Crystal record: BaLuTe2Br (P4/mmm)

BaLuTe2Br was modelled from BaScTe2F (P4/mmm) by replacing Sc by Lu, then replacing F by Br.

VASP relaxed the cell in HSE06, with PBE PAW potentials (Br, Te_GW, Ba_sv_GW, Lu), a 520 eV cutoff, Gaussian smearing of 0.02 eV, 25% exact exchange screened at 0.2 1/Å, and energies, forces and stresses corrected to twice the k-points along each axis by r2SCAN's change. A copy was also relaxed with r2SCAN (VASP) and the machine-learned potential PET-MAD-S 1.6.

Computing times, on virtual CPUs of a shared Intel Xeon server
Method | k-points | One run
HSE06 (VASP) | 2×2×3 | not given
r2SCAN (VASP) | 4×4×6 | not given
rSCAN (GPAW) | 4×4×6 | 4.2 min on 2 CPUs
TASK (GPAW) | 4×4×6 | 5.1 min on 2 CPUs
DD-PBE0 (VASP) | 3×3×3 | not given
PET-MAD-S 1.6 | n/a | under 1 s on 1 CPU
One run is the wall time to compute the 5-atom cell from scratch, at fixed geometry with those k-points, plus any analysis of its bands, orbitals and charges, which differs between methods. One run of DD-PBE0 (VASP) leaves out the run for its permittivity. Semilocal runs correct the energies, forces and stresses of HSE06 (VASP) for a coarse k-mesh, and a single run's time leaves them out.

The cell's proportions changed by 24% as it relaxed. A machine-learned potential finds that this structure, once disturbed, distorts and gains at least 77 meV per atom. Spin-orbit coupling is left out of the properties listed below, though the crystal holds Te. The formation energy's elemental references include the Br2 molecule. The HSE06 k-mesh is coarse, which can put its gap about 0.1 eV off.

The crystal is tetragonal (P4/mmm). Its primitive cell in fractional coordinates:
a, b, c = 5.875, 5.875, 5.365 Å; α, β, γ = 90°, 90°, 90°
Br 0.5 0.5 0
Lu 0.5 0.5 0.5
Te 0 0.5 0.5
Te 0.5 0 0.5
Ba 0 0 0

At 0 K, PBEsol in the program VASP finds it unstable, with imaginary vibration at the zone centre (down to 39i cm⁻¹).

Property | Method and value
Band gap (eV) | HSE06 gives 1.39, r2SCAN gives 1.13
Formation energy (eV/atom) | HSE06 gives −1.764, r2SCAN gives −1.836, PET-MAD-S 1.6 gives −1.870
Volume per atom (Å³) | HSE06 gives 37.03, r2SCAN gives 36.95, PET-MAD-S 1.6 gives 36.16
Bulk modulus (GPa) | HSE06 gives 39, r2SCAN gives 41, PET-MAD-S 1.6 gives 40

In HSE06 the gap is indirect; the conduction edge is mainly Lu d. LDA in the program GPAW disagrees on the band gap, giving 0.50 eV. Local-orbital WC in the program SIESTA disagrees on the band gap, giving 0.58 eV.